Relaxed structures from a DFT study of interstitial Cr in MgO (Fm-3m)

They can include metastable forms and reference structures, such as a clean host or a free molecule. Learned potentials proposed many of the starting structures, and made any amorphous part.

A periodic cell (CrMg39O39, charge +6), relaxed in DD-RSH-CAM:
79
Lattice="-6.306 4.204 6.306 -6.306 -6.306 4.204 6.306 4.204 6.306" pbc="T T T"
Mg -1.76 -0.335 1.753
O -2.087 -2.158 2.112
O 0.076 0.001 2.07
Cr -3.151 1.036 3.185
Mg -4.203 -4.256 4.051
Mg 0.101 0.015 4.105
O -4.142 2.064 4.132
Mg -2.108 -2.196 4.212
O -2.132 0.07 4.178
O 0.096 2.109 4.199
O -4.221 -2.227 4.267
Mg 2.127 2.131 4.367
Mg -4.584 -0.382 4.5
Mg -1.732 2.43 4.539
Mg -6.306 -4.207 6.283
O -4.196 -4.22 6.294
O -6.312 -2.134 6.301
O -2.144 -2.07 6.287
O -4.254 -0.01 6.338
O -0.034 0.052 6.274
O -6.297 2.111 6.282
O 0.016 4.219 6.333
Mg -4.21 -2.102 6.411
Mg -6.388 0.027 6.364
Mg -2.256 -0.024 6.394
O -2.022 2.039 6.36
Mg -4.221 2.095 6.365
O 2.129 2.132 6.369
Mg 0.116 2.228 6.435
Mg -4.173 4.106 8.347
O -8.39 -2.055 8.4
O -4.195 -2.11 8.412
Mg -2.102 -2.105 8.399
Mg -6.23 -2.024 8.385
Mg -8.389 -0.003 8.401
O -6.308 -0.002 8.411
Mg -4.219 0.011 8.43
O -2.09 -0.01 8.388
Mg -6.239 2.018 8.423
Mg 2.12 2.016 8.425
O -4.19 2.087 8.398
Mg -2.084 2.084 8.425
O 0.037 2.108 8.444
O -2.129 4.2 8.403
Mg -0.097 4.204 8.432
Mg -0.02 -0.006 8.464
O 2.165 4.227 8.524
Mg -4.188 -2.066 10.446
O -2.096 -2.111 10.444
Mg -6.376 -0.022 10.443
Mg -2.128 -0.019 10.413
Mg -4.193 2.189 10.44
O -10.48 -2.131 10.459
O -8.446 -0.009 10.525
O -4.219 0.005 10.47
O -0.005 -0.045 10.532
Mg -0.104 1.997 10.518
O -6.325 2.141 10.529
O -2.133 2.059 10.535
Mg -2.12 4.201 10.477
O -0.084 4.195 10.51
O -4.194 4.271 10.482
O -2.14 6.313 10.479
Mg -0.097 6.305 10.508
Mg -8.419 -2.023 10.576
Mg -4.524 0.363 12.291
Mg -2.082 6.252 12.537
Mg -8.375 -0.01 12.617
O -6.359 0.009 12.599
Mg -6.439 2.087 12.609
O -4.265 2.224 12.581
Mg -2.089 2.196 12.598
O -2.093 4.218 12.6
Mg -4.069 4.252 12.612
O -2.174 -0.074 12.678
O -6.286 2.095 14.661
Mg -4.197 2.174 14.667
O -4.226 4.2 14.664
Mg -6.223 2.086 16.714

A periodic cell (CrMg39O39, charge +2, net moment 4 μB), relaxed in HSE06:
79
Lattice="-6.306 4.204 6.306 -6.306 -6.306 4.204 6.306 4.204 6.306" pbc="T T T"
Mg -1.167 -0.851 1.178
O 0.129 0.019 2.136
O -2.202 -2.013 2.189
Cr -2.562 0.256 2.548
Mg -4.176 -4.119 4.229
O -4.232 -2.026 4.232
Mg 0.018 0.028 4.248
O -4.24 2.102 4.242
O -0.031 2.121 4.212
Mg 2.034 2.124 4.169
Mg -2.112 -2.077 4.282
Mg -2.1 2.192 4.321
Mg -4.371 0.028 4.37
O -2.055 0.041 4.381
Mg -6.318 -4.191 6.328
O -4.222 -4.172 6.304
O -6.339 -2.091 6.329
Mg -4.236 -2.082 6.338
O -2.13 -2.072 6.332
O -0.01 0.026 6.337
Mg -0.031 2.129 6.323
O 2.043 2.111 6.308
Mg -6.365 0.002 6.368
O -4.264 0.043 6.37
Mg -2.112 0.032 6.377
Mg -4.186 2.132 6.351
O -2.118 2.135 6.351
O -6.392 2.2 6.406
O -8.42 -2.069 8.424
Mg -6.328 -2.086 8.425
O -4.235 -2.093 8.416
Mg -2.125 -2.086 8.38
Mg -8.442 0.023 8.448
O -6.329 0.005 8.446
Mg -4.173 -0.032 8.44
O -2.105 0.009 8.433
Mg -0.022 0.064 8.389
O -4.15 2.1 8.448
Mg -2.103 2.111 8.435
O -0.036 2.127 8.439
Mg 2.014 2.12 8.425
Mg -4.163 4.235 8.43
O -2.121 4.223 8.425
Mg -0.083 4.225 8.421
O 1.904 4.244 8.362
Mg -6.059 1.925 8.623
O -2.15 -2.09 10.404
O -10.455 -2.071 10.498
Mg -8.41 -2.064 10.534
O -6.349 -2.084 10.512
Mg -4.264 -2.085 10.496
O -8.421 0.049 10.528
O -4.227 0.019 10.534
Mg -2.128 0.003 10.523
O -0.008 0.032 10.525
O -2.109 2.099 10.55
Mg -0.036 2.12 10.543
O -4.202 4.221 10.54
Mg -2.126 4.179 10.493
O -2.138 6.308 10.473
Mg -0.044 6.337 10.505
Mg -6.337 -0.018 10.564
O -6.301 2.115 10.557
Mg -4.166 2.123 10.572
O -0.064 4.248 10.575
Mg -2.327 6.136 12.388
Mg -8.439 0.029 12.622
O -6.359 0.036 12.635
Mg -4.329 0.088 12.616
Mg -6.339 2.14 12.626
O -4.218 2.124 12.633
Mg -2.114 2.124 12.64
Mg -4.264 4.197 12.638
O -2.142 4.21 12.645
O -2.171 0.022 12.68
O -6.291 2.127 14.678
Mg -4.161 2.129 14.681
O -4.224 4.24 14.743
Mg -6.047 2.311 16.578

A periodic cell (CrMg39O39, charge +2, net moment 4 μB), relaxed in DD-RSH-CAM:
79
Lattice="-6.306 4.204 6.306 -6.306 -6.306 4.204 6.306 4.204 6.306" pbc="T T T"
Mg -1.096 -0.949 1.099
O 0.09 0.007 2.13
O -2.191 -1.974 2.19
Cr -2.46 0.214 2.452
Mg -4.166 -4.103 4.232
O -4.24 -2.034 4.238
O -4.235 2.111 4.239
O -0.036 2.118 4.211
Mg 2.015 2.127 4.16
Mg -2.126 -2.063 4.294
Mg -4.341 0.032 4.342
Mg 0.002 0.028 4.267
Mg -2.112 2.18 4.31
O -2.083 0.045 4.378
Mg -6.327 -4.174 6.329
O -4.235 -4.172 6.308
O -6.339 -2.08 6.336
Mg -4.238 -2.071 6.342
O -2.13 -2.075 6.343
O -0.018 0.028 6.342
Mg -4.191 2.125 6.342
Mg -0.037 2.135 6.324
O 2.031 2.113 6.308
Mg -6.354 0.01 6.357
O -4.258 0.038 6.369
Mg -2.12 0.03 6.37
O -2.121 2.138 6.35
O -6.346 2.153 6.358
O -8.424 -2.064 8.427
Mg -6.337 -2.082 8.429
O -4.238 -2.091 8.427
Mg -2.129 -2.086 8.39
Mg -8.439 0.021 8.45
Mg -4.169 -0.035 8.438
O -2.106 0.008 8.434
Mg -0.024 0.08 8.383
Mg -2.108 2.115 8.432
O -0.039 2.128 8.438
Mg 2.014 2.133 8.436
Mg -4.177 4.237 8.431
O -2.126 4.226 8.425
Mg -0.075 4.225 8.426
O 1.914 4.247 8.391
O -6.331 0.011 8.453
O -4.153 2.103 8.453
Mg -6.041 1.913 8.674
O -2.143 -2.1 10.435
O -10.461 -2.061 10.502
Mg -8.417 -2.066 10.537
O -6.353 -2.08 10.517
Mg -4.278 -2.081 10.512
O -4.224 0.015 10.535
Mg -2.129 0.019 10.521
O -0.007 0.049 10.524
O -8.422 0.057 10.528
O -2.119 2.11 10.55
Mg -0.041 2.129 10.546
O -4.213 4.222 10.539
Mg -2.126 4.177 10.482
O -2.145 6.309 10.473
Mg -0.032 6.327 10.51
Mg -6.34 -0.022 10.582
O -6.307 2.115 10.574
Mg -4.165 2.12 10.59
O -0.062 4.239 10.566
Mg -2.376 6.115 12.361
Mg -8.441 0.031 12.628
O -6.358 0.035 12.643
Mg -4.315 0.069 12.628
Mg -6.336 2.134 12.636
O -4.213 2.124 12.639
Mg -2.109 2.12 12.643
Mg -4.28 4.19 12.642
O -2.15 4.211 12.645
O -2.169 0.03 12.674
O -6.294 2.135 14.685
Mg -4.159 2.122 14.68
O -4.217 4.246 14.744
Mg -6.035 2.36 16.568
